Relaxed structures: GeAsSe

In a sheet of GeAsSe, one Ge atom in 8 (site 2 of 2) was replaced by Al, Ga or In. All runs used one cell of 24 atoms, in which the atoms and the in-plane lattice relaxed.

Al substituting for Ge (site 2 of 2) in a sheet of GeAsSe, 1 in 8, spin-polarized, relaxed in PBEsol:
24
Lattice="5.0631 10.1076 0 -10.1262 0 0 0 0 16.3458" pbc="T T F"
Se 0.457 1.647 6.444
Se 2.01 8.393 6.377
Se -4.718 1.68 6.465
Se -2.834 8.486 6.459
As -2.148 4.208 6.769
As -5.43 5.938 6.846
As -0.342 5.891 6.796
As -7.19 4.262 6.903
Ge 1.229 10.064 7.811
Ge -3.775 10.097 7.916
Ge -1.009 2.511 8.11
Ge -6.072 2.543 8.235
Ge -1.454 7.581 8.173
Al 3.386 7.581 8.173
Ge -3.775 5.065 8.43
Ge 1.229 5.098 8.535
As -2.127 0.792 9.443
As -5.43 9.223 9.5
As -7.211 0.846 9.577
As -0.342 9.27 9.55
Se -4.606 3.406 9.902
Se 0.345 3.374 9.88
Se -2.834 6.675 9.886
Se 2.01 6.769 9.969

Ga substituting for Ge (site 2 of 2) in a sheet of GeAsSe, 1 in 8, spin-polarized, relaxed in PBEsol:
24
Lattice="5.0469 10.1651 0 -10.0937 0 0 0 0 16.3458" pbc="T T F"
Se -4.74 1.668 6.438
Se 2.011 8.45 6.403
Se 0.48 1.663 6.477
Se -2.85 8.541 6.468
As -2.124 4.244 6.753
As -5.437 5.944 6.814
As -0.33 5.931 6.826
As -7.191 4.25 6.902
Ge 1.242 10.147 7.797
Ge -3.77 10.149 7.944
Ge -1.01 2.544 8.118
Ge -6.057 2.539 8.228
Ge -1.469 7.624 8.173
Ga 3.482 7.624 8.173
Ge -3.77 5.099 8.402
Ge 1.242 5.101 8.549
As -2.144 0.832 9.444
As -5.437 9.304 9.532
As -0.33 9.316 9.52
As -7.171 0.839 9.593
Se -4.567 3.419 9.869
Se 0.307 3.415 9.907
Se -2.85 6.707 9.878
Se 2.011 6.798 9.943

In substituting for Ge (site 2 of 2) in a sheet of GeAsSe, 1 in 8, spin-polarized, relaxed in PBEsol:
24
Lattice="5.0486 10.3013 0 -10.0972 0 0 0 0 16.3458" pbc="T T F"
Se 1.904 8.6 6.309
Se -4.778 1.711 6.431
Se 0.519 1.68 6.483
Se -2.863 8.686 6.494
As -2.077 4.314 6.725
As -5.412 5.863 6.725
As -0.305 6.021 6.85
As -7.231 4.257 6.952
Ge 1.222 10.294 7.739
Ge -8.789 0.02 7.975
Ge -0.998 2.586 8.086
Ge -1.477 7.726 8.173
In 3.557 7.726 8.173
Ge -6.047 2.564 8.26
Ge -3.74 5.131 8.371
Ge 1.222 5.158 8.607
As -2.182 0.894 9.394
As -0.305 9.431 9.496
As -7.125 0.837 9.62
As 4.686 9.589 9.621
Se 0.271 3.44 9.915
Se -4.53 3.471 9.863
Se -2.863 6.766 9.852
Se 1.904 6.852 10.037
